Computed properties of SnGe4C7 (P3m1)

SnGe4C7 was built from SnGe4Si7 (P3m1; itself made from Si by substitution) by replacing Si by C.

How was it computed?
We optimised the atoms and lattice with plane-wave r2SCAN in VASP, keeping the symmetry. For comparison we relaxed it with PBEsol (GPAW) and the machine-learned potential PET-MAD-S 1.6.

Computing times, on virtual CPUs of a shared Intel Xeon server
Method | k-points | One run
r2SCAN (VASP) | 11×11×2 | not given
r2SCAN (GPAW) | 11×11×2 | 72 s on 8 CPUs
PBEsol (GPAW) | 11×11×2 | 90 s on 2 CPUs
TASK (VASP) | 11×11×2 | not given
HSE06 (VASP) | 6×6×1 | not given
HSE12 (VASP) | 6×6×1 | not given
PET-MAD-S 1.6 | n/a | under 1 s on 1 CPU
One run is the wall time to compute the 12-atom cell from scratch, at fixed geometry with those k-points, plus any analysis of its bands, orbitals and charges, which differs between methods.

An atom moved by 1.3 Å as the cell relaxed, so its bonds may not be those that it was built with. The cell's proportions changed by 51% as it relaxed. A machine-learned potential finds that this structure, once disturbed, distorts and gains at least 12 meV per atom. The formation energy's elemental references include diamond-cubic C. The density of states is a broadened average over interpolated bands, and can be 20% or more from the value at the Fermi level itself.

What does the calculation predict?
Formation energy (eV/atom): r2SCAN gives 0.801, PBEsol gives 0.742, PET-MAD-S 1.6 gives 0.829
Volume per atom (Å³): r2SCAN gives 11.66, PBEsol gives 11.34, PET-MAD-S 1.6 gives 11.60
Density of states within 0.4 eV of E_F (states/eV per atom): r2SCAN gives 0.16, PBEsol gives 0.17

It has no band gap in r2SCAN.

What is known of its stability?
At 0 K, PET-MAD-S 1.6 finds a vibration that is very soft or unstable. In r2SCAN it is unstable against its elements.

Where are the atoms?
Trigonal, P3m1 (No. 156), with a = 2.782 Å, c = 20.868 Å
C 1c (2/3, 1/3, 0.0992), 1b (1/3, 2/3, 0.2589), 1a (0, 0, 0.2380), 1a (0, 0, 0.6523), 1c (2/3, 1/3, 0.6289), 1b (1/3, 2/3, 0.7499), 1a (0, 0, 0.7265)
Ge 1a (0, 0, 0.1412), 1c (2/3, 1/3, 0.5303), 1c (2/3, 1/3, 0.0046), 1b (1/3, 2/3, 0.8484)
Sn 1b (1/3, 2/3, 0.3718)